Relaxed structures: MnRh2S4

In MnRh2S4, one Mn atom in 4 was replaced by Ni or Cu. All runs used one cell of 28 atoms, in which the atoms and the lattice relaxed.

MnRh2S4 (I41/amd), spin-polarized, relaxed in SOGGA11 (VASP):
{"group": "I4_1/amd", "origin": 2, "cell": {"a": 7.028, "c": 9.954}, "sites": [["Mn", "4a", 0, 0.25, 0.875], ["Rh", "8d", 0, 0, 0.5], ["S", "16h", 0, 0.0266, 0.2636]]}

Ni substituting for Mn in MnRh2S4 (I41/amd), 1 in 4, spin-polarized, relaxed in r2SCAN (our DFT code):
{"group": "P-4m2", "cell": {"a": 6.997, "c": 10.051}, "sites": [["Mn", "1c", 0.5, 0.5, 0.5], ["Mn", "2g", 0, 0.5, 0.75], ["Ni", "1a", 0, 0, 0], ["Rh", "4j", 0, 0.2491, 0.3723], ["Rh", "4k", 0.2478, 0.5, 0.1224], ["S", "4j", 0, 0.2277, 0.6101], ["S", "4j", 0, 0.2626, 0.1364], ["S", "4k", 0.226, 0.5, 0.3579], ["S", "4k", 0.2743, 0.5, 0.8884]]}

Ni substituting for Mn in MnRh2S4 (I41/amd), 1 in 4, spin-polarized, relaxed in PBEsol (our DFT code):
{"group": "P-4m2", "cell": {"a": 6.878, "c": 9.763}, "sites": [["Mn", "1c", 0.5, 0.5, 0.5], ["Mn", "2g", 0, 0.5, 0.7495], ["Ni", "1a", 0, 0, 0], ["Rh", "4j", 0, 0.2488, 0.3713], ["Rh", "4k", 0.2462, 0.5, 0.1222], ["S", "4j", 0, 0.2322, 0.614], ["S", "4j", 0, 0.2616, 0.1298], ["S", "4k", 0.2302, 0.5, 0.362], ["S", "4k", 0.268, 0.5, 0.8835]]}

Ni substituting for Mn in MnRh2S4 (I41/amd), 1 in 4, spin-polarized, relaxed in SOGGA11 (VASP):
{"group": "P-4m2", "cell": {"a": 6.947, "c": 9.928}, "sites": [["Mn", "1c", 0.5, 0.5, 0.5], ["Mn", "2g", 0, 0.5, 0.7504], ["Ni", "1a", 0, 0, 0], ["Rh", "4j", 0, 0.2485, 0.3715], ["Rh", "4k", 0.2457, 0.5, 0.1219], ["S", "4j", 0, 0.2281, 0.6104], ["S", "4j", 0, 0.2637, 0.133], ["S", "4k", 0.2251, 0.5, 0.3578], ["S", "4k", 0.2742, 0.5, 0.8871]]}

Cu substituting for Mn in MnRh2S4 (I41/amd), 1 in 4, spin-polarized, relaxed in r2SCAN (our DFT code):
{"group": "P-4m2", "cell": {"a": 7.04, "c": 9.962}, "sites": [["Cu", "1a", 0, 0, 0], ["Mn", "1c", 0.5, 0.5, 0.5], ["Mn", "2g", 0, 0.5, 0.7505], ["Rh", "4j", 0, 0.249, 0.3723], ["Rh", "4k", 0.2468, 0.5, 0.1231], ["S", "4j", 0, 0.2254, 0.6121], ["S", "4j", 0, 0.2703, 0.1337], ["S", "4k", 0.2239, 0.5, 0.3602], ["S", "4k", 0.275, 0.5, 0.8867]]}

Cu substituting for Mn in MnRh2S4 (I41/amd), 1 in 4, spin-polarized, relaxed in PBEsol (our DFT code):
{"group": "P-4m2", "cell": {"a": 6.921, "c": 9.796}, "sites": [["Cu", "1a", 0, 0, 0], ["Mn", "1c", 0.5, 0.5, 0.5], ["Mn", "2g", 0, 0.5, 0.7503], ["Rh", "4j", 0, 0.2495, 0.3729], ["Rh", "4k", 0.2475, 0.5, 0.1239], ["S", "4j", 0, 0.2296, 0.614], ["S", "4j", 0, 0.2698, 0.134], ["S", "4k", 0.2291, 0.5, 0.3636], ["S", "4k", 0.2702, 0.5, 0.8849]]}

Cu substituting for Mn in MnRh2S4 (I41/amd), 1 in 4, spin-polarized, relaxed in SOGGA11 (VASP):
{"group": "P-4m2", "cell": {"a": 6.996, "c": 9.913}, "sites": [["Cu", "1a", 0, 0, 0], ["Mn", "1c", 0.5, 0.5, 0.5], ["Mn", "2g", 0, 0.5, 0.7498], ["Rh", "4j", 0, 0.2493, 0.3725], ["Rh", "4k", 0.2471, 0.5, 0.1236], ["S", "4j", 0, 0.2252, 0.6112], ["S", "4j", 0, 0.272, 0.135], ["S", "4k", 0.2238, 0.5, 0.3602], ["S", "4k", 0.2753, 0.5, 0.8871]]}
